Relaxed structures: ScBa2TaO6

The Sc and Ta atoms of ScBa2TaO6 were arranged in different patterns on the sites that they share. All patterns used one cell of 20 atoms with 4 of these sites, and the atoms and the lattice relaxed.

ScBa2TaO6 (Fm-3m), P4/mmm order with 100% unlike pairs, relaxed in PBEsol (VASP):
{"group": "Fm-3m", "cell": {"a": 8.199}, "sites": [["Ba", "8c", 0.25, 0.25, 0.25], ["O", "24e", 0, 0, 0.2434], ["Sc", "4b", 0, 0, 0.5], ["Ta", "4a", 0, 0, 0]]}

ScBa2TaO6 (P4/mmm), P4/mmm order with 67% unlike pairs, relaxed in PBEsol (VASP):
{"group": "P4/mmm", "cell": {"a": 5.817, "c": 4.085}, "sites": [["Ba", "2e", 0, 0.5, 0.5], ["O", "1b", 0, 0, 0.5], ["O", "1d", 0.5, 0.5, 0.5], ["O", "4j", 0.2398, 0.2398, 0], ["Sc", "1c", 0.5, 0.5, 0], ["Ta", "1a", 0, 0, 0]]}

ScBa2TaO6 (P4/mmm), P4/mmm order with 33% unlike pairs, relaxed in PBEsol (VASP):
{"group": "P4/mmm", "cell": {"a": 4.085, "c": 8.279}, "sites": [["Ba", "2h", 0.5, 0.5, 0.2284], ["O", "2e", 0, 0.5, 0.5], ["O", "2f", 0, 0.5, 0], ["O", "2g", 0, 0, 0.2646], ["Sc", "1a", 0, 0, 0], ["Ta", "1b", 0, 0, 0.5]]}
